Computed properties of BaSrSn2Zn2Sb4 (Cm)

BaSrSn2Zn2Sb4 was derived from BaSnZnSb2 (Cmc21) by replacing 50% of the Ba by Sr in an ordered pattern.

We optimised the atoms and lattice with plane-wave r2SCAN in VASP, keeping the symmetry. For comparison we relaxed it with PBEsol (VASP) and the machine-learned potential MACE-MPA-0.

Computing times, on virtual CPUs of a shared AMD EPYC server
Method | k-points | One run
r2SCAN (VASP) | 7×7×4 | not given
r2SCAN (GPAW) | 7×7×4 | 32 min on 8 CPUs
PBEsol (VASP) | 7×7×4 | not given
TM (VASP) | 7×7×4 | not given
OFR2 (VASP) | 7×7×4 | not given
HSE06 (VASP) | 6×6×4 | not given
MACE-MPA-0 | n/a | under 1 s on 1 CPU
One run is the wall time to compute the 10-atom cell from scratch, at fixed geometry with those k-points, plus any analysis of its bands, orbitals and charges, which differs between methods. HSE06 (VASP) takes its exact exchange from every second k-point along each axis.

The density of states is a broadened average over interpolated bands, and can be 20% or more from the value at the Fermi level itself. The k-mesh alone can make changes of about 3% in the density of states, so its trend here is hardly resolved.

data_BaSrSn2Zn2Sb4
_symmetry_space_group_name_H-M 'Cm'
_symmetry_Int_Tables_number 8
_cell_length_a 17.558
_cell_length_b 4.743
_cell_length_c 7.42
_cell_angle_alpha 90
_cell_angle_beta 90.04
_cell_angle_gamma 90
loop_
_atom_site_label
_atom_site_fract_x
_atom_site_fract_y
_atom_site_fract_z
Zn1 0.6028 0 0.3795
Zn2 0.3981 0 0.8782
Sn1 0.9703 0 0.2028
Sn2 0.0277 0 0.7024
Sb1 0.8306 0 0.9797
Sb2 0.1724 0 0.4878
Sb3 0.545 0 0.0283
Sb4 0.4524 0 0.526
Sr1 0.8131 0 0.5015
Ba1 0.1876 0 0.0014

Formation energy (eV/atom): r2SCAN gives −0.493, PBEsol gives −0.433, MACE-MPA-0 gives −0.412
Volume per atom (Å³): r2SCAN gives 30.89, PBEsol gives 29.26, MACE-MPA-0 gives 30.81
Bulk modulus (GPa): MACE-MPA-0 gives 34
Density of states within 0.4 eV of E_F (states/eV per atom): r2SCAN gives 0.12, PBEsol gives 0.20

It has no band gap in r2SCAN. It has none in HSE06 either.

At 0 K, MACE-MPA-0 finds no imaginary vibration in a supercell of 20 atoms. Its r2SCAN energy of mixing from BaSnZnSb2 and SrSnZnSb2 in the Cmc21 structure is +4 meV/atom.